Relaxed structures: MoFe4Au

Biaxial strain was applied to MoFe4Au in the (001) plane. Positive strain is tensile. The atoms and the rest of the lattice relaxed, so that the only stress is the imposed one.

MoFe4Au (F-43m), spin-polarized, relaxed in r2SCAN (VASP) (doubtful):
{"group": "F-43m", "cell": {"a": 6.806}, "sites": [["Au", "4d", 0.25, 0.25, 0.75], ["Fe", "16e", 0.1257, 0.1257, 0.3743], ["Mo", "4a", 0, 0, 0]]}

MoFe4Au (F-43m), -2% biaxial strain in the (001) plane, spin-polarized, relaxed in PBEsol (VASP) (doubtful):
{"group": "I-4m2", "cell": {"a": 4.606, "c": 6.776}, "sites": [["Au", "2d", 0, 0.5, 0.75], ["Fe", "8i", 0, 0.2508, 0.3755], ["Mo", "2a", 0, 0, 0]]}

MoFe4Au (F-43m), -2% biaxial strain in the (001) plane, spin-polarized, relaxed in r2SCAN (VASP) (doubtful):
{"group": "I-4m2", "cell": {"a": 4.717, "c": 6.935}, "sites": [["Au", "2d", 0, 0.5, 0.75], ["Fe", "8i", 0, 0.2516, 0.375], ["Mo", "2a", 0, 0, 0]]}

MoFe4Au (F-43m), -1% biaxial strain in the (001) plane, spin-polarized, relaxed in PBEsol (VASP) (doubtful):
{"group": "I-4m2", "cell": {"a": 4.653, "c": 6.709}, "sites": [["Au", "2d", 0, 0.5, 0.75], ["Fe", "8i", 0, 0.2506, 0.3752], ["Mo", "2a", 0, 0, 0]]}

MoFe4Au (F-43m), -1% biaxial strain in the (001) plane, spin-polarized, relaxed in r2SCAN (VASP) (doubtful):
{"group": "I-4m2", "cell": {"a": 4.765, "c": 6.87}, "sites": [["Au", "2d", 0, 0.5, 0.75], ["Fe", "8i", 0, 0.2515, 0.3747], ["Mo", "2a", 0, 0, 0]]}

MoFe4Au (F-43m), +1% biaxial strain in the (001) plane, spin-polarized, relaxed in PBEsol (VASP) (doubtful):
{"group": "I-4m2", "cell": {"a": 4.747, "c": 6.586}, "sites": [["Au", "2d", 0, 0.5, 0.75], ["Fe", "8i", 0, 0.25, 0.3744], ["Mo", "2a", 0, 0, 0]]}

MoFe4Au (F-43m), +1% biaxial strain in the (001) plane, spin-polarized, relaxed in r2SCAN (VASP) (doubtful):
{"group": "I-4m2", "cell": {"a": 4.861, "c": 6.743}, "sites": [["Au", "2d", 0, 0.5, 0.75], ["Fe", "8i", 0, 0.2511, 0.3739], ["Mo", "2a", 0, 0, 0]]}

MoFe4Au (F-43m), +2% biaxial strain in the (001) plane, spin-polarized, relaxed in PBEsol (VASP) (doubtful):
{"group": "I-4m2", "cell": {"a": 4.794, "c": 6.528}, "sites": [["Au", "2c", 0, 0.5, 0.25], ["Fe", "8i", 0, 0.2495, 0.6261], ["Mo", "2a", 0, 0, 0]]}

MoFe4Au (F-43m), +2% biaxial strain in the (001) plane, spin-polarized, relaxed in r2SCAN (VASP) (doubtful):
{"group": "I-4m2", "cell": {"a": 4.909, "c": 6.681}, "sites": [["Au", "2d", 0, 0.5, 0.75], ["Fe", "8i", 0, 0.2508, 0.3735], ["Mo", "2a", 0, 0, 0]]}

MoFe4Au (F-43m), +2% biaxial strain in the (001) plane, other dimensions held, spin-polarized, relaxed in PBEsol (VASP) (doubtful):
{"group": "I-4m2", "cell": {"a": 4.794, "c": 6.646}, "sites": [["Au", "2c", 0, 0.5, 0.25], ["Fe", "8i", 0, 0.25, 0.6257], ["Mo", "2a", 0, 0, 0]]}

MoFe4Au (F-43m), +2% biaxial strain in the (001) plane, other dimensions held, spin-polarized, relaxed in r2SCAN (VASP) (doubtful):
{"group": "I-4m2", "cell": {"a": 4.909, "c": 6.806}, "sites": [["Au", "2d", 0, 0.5, 0.75], ["Fe", "8i", 0, 0.2513, 0.3738], ["Mo", "2a", 0, 0, 0]]}
